Relaxed structures: AgCo2GaF8

One point defect at a time was put into AgCo2GaF8: Co vacancy; Ga-on-Co antisite; H interstitial. The perfect cell has 24 atoms. Its lattice was held, and the atoms relaxed.

AgCo2GaF8 (Cmmm), spin-polarized, not the ground state, relaxed in r2SCAN:
{"group": "Cmmm", "cell": {"a": 6.651, "b": 6.847, "c": 6.588}, "sites": [["Ag", "2a", 0, 0, 0], ["Co", "4l", 0, 0.5, 0.2497], ["F", "4i", 0, 0.326, 0], ["F", "4j", 0, 0.285, 0.5], ["F", "8o", 0.2042, 0, 0.3022], ["Ga", "2d", 0, 0, 0.5]]}

AgCo2GaF8 (Cmmm), spin-polarized, not the ground state, relaxed in PBEsol:
{"group": "Cmmm", "cell": {"a": 6.661, "b": 6.819, "c": 6.554}, "sites": [["Ag", "2a", 0, 0, 0], ["Co", "4l", 0, 0.5, 0.2494], ["F", "4i", 0, 0.3253, 0], ["F", "4j", 0, 0.287, 0.5], ["F", "8o", 0.2052, 0, 0.2994], ["Ga", "2d", 0, 0, 0.5]]}

A neutral Co vacancy in AgCo2GaF8 (Cmmm), 24-atom cell, spin-polarized, not the ground state, relaxed in r2SCAN:
23
Lattice="6.6514 0 0 0 -6.8466 0 -3.3257 3.4233 -6.5877" pbc="T T T"
Ag 0 0 -6.557
Ag 3.326 -3.423 -6.479
Co 3.326 0 -4.973
F -2.017 -3.423 -4.576
F 2.017 -3.423 -4.576
F -1.326 0 -4.566
F 1.326 0 -4.566
Ga 3.326 -3.423 -3.324
F 3.326 -1.344 -3.3
F 3.326 1.344 -3.3
Ga 0 0 -3.206
F 0 -4.959 -2.98
F 0 -1.887 -2.98
F 2.012 -3.423 -1.945
F 4.64 -3.423 -1.945
F 1.36 0 -1.87
F 5.291 0 -1.87
Co 0 -3.423 -1.768
Co 3.326 0 -1.734
F 3.326 -5.574 -0.427
F 3.326 -1.272 -0.427
F 0 -4.596 -0.075
F 0 -2.25 -0.075

A neutral Co vacancy in AgCo2GaF8 (Cmmm), 24-atom cell, spin-polarized, not the ground state, relaxed in PBEsol:
23
Lattice="6.6613 0 0 0 -6.8186 0 -3.3306 3.4093 -6.5537" pbc="T T T"
Ag 0 0 -6.508
Ag 3.331 -3.409 -6.445
Co 3.331 0 -4.931
F -2.011 -3.409 -4.579
F 2.011 -3.409 -4.579
F -1.345 0 -4.558
F 1.345 0 -4.558
Ga 3.331 -3.409 -3.329
F 3.331 -1.335 -3.32
F 3.331 1.335 -3.32
Ga 0 0 -3.174
F 0 -4.939 -2.981
F 0 -1.879 -2.981
F 1.992 -3.409 -1.945
F 4.67 -3.409 -1.945
F 1.361 0 -1.821
F 5.3 0 -1.821
Co 0 -3.409 -1.721
Co 3.331 0 -1.718
F 3.331 -5.508 -0.461
F 3.331 -1.31 -0.461
F 0 -4.57 -0.006
F 0 -2.248 -0.006

A neutral Ga-on-Co antisite in AgCo2GaF8 (Cmmm), 24-atom cell, spin-polarized, not the ground state, relaxed in PBEsol:
24
Lattice="6.6613 0 0 0 -6.8186 0 -3.3306 3.4093 -6.5537" pbc="T T T"
F -3.032 -1.099 -6.485
F 3.098 1.259 -6.463
F 0.151 -2.315 -6.32
F -0.101 2.173 -6.284
Ga 0.008 -3.468 -4.829
Co 3.299 0.07 -4.836
F 1.287 -0.019 -4.674
F 1.932 -3.452 -4.616
F -1.923 -3.446 -4.599
F -1.362 0.083 -4.585
F 0.014 -4.782 -3.369
F -0.039 -2.049 -3.45
Ga 3.328 -3.392 -3.259
F 3.34 -1.47 -3.33
Ga 0.004 -0.01 -3.324
F 3.29 1.502 -3.236
F 1.912 -3.292 -2.02
F 1.328 -0.066 -2.004
F 5.351 -0.044 -1.981
F 4.657 -3.395 -1.928
Co 3.341 -0.035 -1.66
Co -0.041 -3.321 -1.506
Ag 3.114 -3.511 -0.06
Ag 0.007 -6.715 -0.022

A neutral H interstitial in AgCo2GaF8 (Cmmm), 24-atom cell, spin-polarized, not the ground state, relaxed in r2SCAN:
{"group": "C2/m", "cell": {"a": 9.546, "b": 13.175, "c": 6.651, "beta": 134.17}, "sites": [["Ag", "4i", 0.2053, 0, 0.5135], ["Co", "8j", 0.2354, 0.3673, 0.9737], ["F", "4i", 0.0403, 0.5, 0.7061], ["F", "4i", 0.1288, 0, 0.8294], ["F", "8j", 0.0344, 0.245, 0.7588], ["F", "8j", 0.2124, 0.3443, 0.255], ["F", "8j", 0.2377, 0.1422, 0.3018], ["Ga", "4f", 0.25, 0.25, 0.5], ["H", "2d", 0, 0.5, 0.5]]}

A neutral H interstitial in AgCo2GaF8 (Cmmm), 24-atom cell, spin-polarized, not the ground state, relaxed in PBEsol:
{"group": "C2/m", "cell": {"a": 9.532, "b": 13.107, "c": 6.661, "beta": 134.33}, "sites": [["Ag", "4i", 0.2069, 0.5, 0.0159], ["Co", "8j", 0.2384, 0.1332, 0.4758], ["F", "4i", 0.0414, 0, 0.208], ["F", "4i", 0.1272, 0.5, 0.3305], ["F", "8j", 0.0365, 0.2539, 0.261], ["F", "8j", 0.2143, 0.1547, 0.7555], ["F", "8j", 0.2352, 0.3588, 0.7987], ["Ga", "4e", 0.25, 0.25, 0], ["H", "2a", 0, 0, 0]]}
